Relaxed structures: Rh3Zn2In

In Rh3Zn2In, every Zn atom was replaced by Mg, Al or Cu. Each began in the structure of Rh3Zn2In, and the atoms and the lattice relaxed within its symmetry.

Rh3Zn2In (P4/mmm), relaxed in r2SCAN+D3(BJ):
{"group": "P4/mmm", "cell": {"a": 3.053, "c": 9.077}, "sites": [["In", "1d", 0.5, 0.5, 0.5], ["Rh", "1a", 0, 0, 0], ["Rh", "2g", 0, 0, 0.3179], ["Zn", "2h", 0.5, 0.5, 0.1564]]}

Rh3Mg2In (P4/mmm), relaxed in r2SCAN+D3(BJ):
{"group": "P4/mmm", "cell": {"a": 3.122, "c": 9.269}, "sites": [["In", "1d", 0.5, 0.5, 0.5], ["Mg", "2h", 0.5, 0.5, 0.1614], ["Rh", "1a", 0, 0, 0], ["Rh", "2g", 0, 0, 0.3279]]}

Rh3Al2In (P4/mmm), relaxed in PBEsol:
{"group": "P4/mmm", "cell": {"a": 2.97, "c": 9.648}, "sites": [["Al", "2h", 0.5, 0.5, 0.1572], ["In", "1d", 0.5, 0.5, 0.5], ["Rh", "1a", 0, 0, 0], ["Rh", "2g", 0, 0, 0.3069]]}

Rh3Al2In (P4/mmm), relaxed in r2SCAN+D3(BJ):
{"group": "P4/mmm", "cell": {"a": 2.966, "c": 9.62}, "sites": [["Al", "2h", 0.5, 0.5, 0.157], ["In", "1d", 0.5, 0.5, 0.5], ["Rh", "1a", 0, 0, 0], ["Rh", "2g", 0, 0, 0.3067]]}

Rh3Cu2In (P4/mmm), spin-polarized, relaxed in PBEsol:
{"group": "P4/mmm", "cell": {"a": 3.059, "c": 8.835}, "sites": [["Cu", "2h", 0.5, 0.5, 0.1519], ["In", "1d", 0.5, 0.5, 0.5], ["Rh", "1a", 0, 0, 0], ["Rh", "2g", 0, 0, 0.3124]]}

Rh3Cu2In (P4/mmm), spin-polarized, relaxed in r2SCAN+D3(BJ):
{"group": "P4/mmm", "cell": {"a": 3.05, "c": 8.875}, "sites": [["Cu", "2h", 0.5, 0.5, 0.1524], ["In", "1d", 0.5, 0.5, 0.5], ["Rh", "1a", 0, 0, 0], ["Rh", "2g", 0, 0, 0.3129]]}

Rh3Cu2In (P4/mmm), held on the lattice of Rh3Zn2In, spin-polarized, relaxed in r2SCAN:
{"group": "P4/mmm", "cell": {"a": 3.07, "c": 9.121}, "sites": [["Cu", "2h", 0.5, 0.5, 0.1523], ["In", "1d", 0.5, 0.5, 0.5], ["Rh", "1a", 0, 0, 0], ["Rh", "2g", 0, 0, 0.3123]]}

Rh3Cu2In (P4/mmm), held on the lattice of Rh3Zn2In, spin-polarized, relaxed in PBEsol:
{"group": "P4/mmm", "cell": {"a": 3.056, "c": 9.086}, "sites": [["Cu", "2h", 0.5, 0.5, 0.1518], ["In", "1d", 0.5, 0.5, 0.5], ["Rh", "1a", 0, 0, 0], ["Rh", "2g", 0, 0, 0.3116]]}

Rh3Cu2In (P4/mmm), held on the lattice of Rh3Zn2In, spin-polarized, relaxed in r2SCAN+D3(BJ):
{"group": "P4/mmm", "cell": {"a": 3.053, "c": 9.077}, "sites": [["Cu", "2h", 0.5, 0.5, 0.1524], ["In", "1d", 0.5, 0.5, 0.5], ["Rh", "1a", 0, 0, 0], ["Rh", "2g", 0, 0, 0.3123]]}
